Relaxed structures: Na2Au

Films of Na2Au with (101) faces were cut to different thicknesses. Each has the bulk's composition, and bare surfaces. The in-plane lattice was held at the bulk's, and all atoms relaxed.

Na2Au (I4/mcm), relaxed in LDA:
{"group": "I4/mcm", "cell": {"a": 7.111, "c": 5.484}, "sites": [["Au", "4a", 0, 0, 0.25], ["Na", "8h", 0.1724, 0.3276, 0]]}

The (101) surface of Na2Au (I4/mcm), 4.3 Å film, relaxed in LDA:
6
Lattice="5.7275 -0.0001 0 -1.3128 5.575 0 0 0 15.8452" pbc="T T F"
Na 1 1.953 6.365
Na 3.734 4.403 6.922
Au 3.918 1.484 7.035
Au 2.286 2.674 8.81
Na 1.157 5.33 8.923
Na 5.204 2.205 9.481

The (101) surface of Na2Au (I4/mcm), 6.5 Å film, relaxed in LDA:
9
Lattice="5.7275 -0.0001 0 -1.3128 5.575 0 0 0 18.0165" pbc="T T F"
Na 1.057 2.055 6.414
Na 3.755 4.434 6.926
Au 3.951 1.548 7.004
Na 1.088 5.247 8.586
Au 2.471 2.631 9.008
Na -0.393 1.885 9.431
Au 1.078 3.824 11.012
Na 3.932 4.294 11.091
Na 2.235 1.123 11.603

The (101) surface of Na2Au (I4/mcm), 8.7 Å film, relaxed in LDA:
12
Lattice="5.7275 -0.0001 0 -1.3128 5.575 0 0 0 20.1879" pbc="T T F"
Na 1.021 1.899 6.392
Na 3.678 4.329 6.812
Au 3.912 1.447 7.049
Na 1.036 5.146 8.623
Au 2.409 2.593 8.995
Na -0.376 1.884 9.422
Na 3.954 4.353 10.766
Au 1.169 3.644 11.193
Na 2.543 1.092 11.565
Au -0.333 4.79 13.139
Na -0.1 1.908 13.376
Na 2.557 4.338 13.796

The (101) surface of Na2Au (I4/mcm), 10.9 Å film, relaxed in LDA:
15
Lattice="5.7275 -0.0001 0 -1.3128 5.575 0 0 0 22.3593" pbc="T T F"
Na 1.063 1.95 6.383
Na 3.714 4.387 6.809
Au 3.936 1.511 7.053
Na 1.105 5.185 8.616
Au 2.478 2.628 9.026
Na -0.322 1.936 9.378
Na 4.024 4.405 10.817
Au 1.181 3.7 11.18
Na 2.529 1.054 11.543
Na -0.191 1.832 12.981
Au -0.159 4.716 13.333
Na 2.645 3.965 13.743
Au 5.46 0.304 15.306
Na 2.583 0.747 15.55
Na -0.495 3.184 15.976
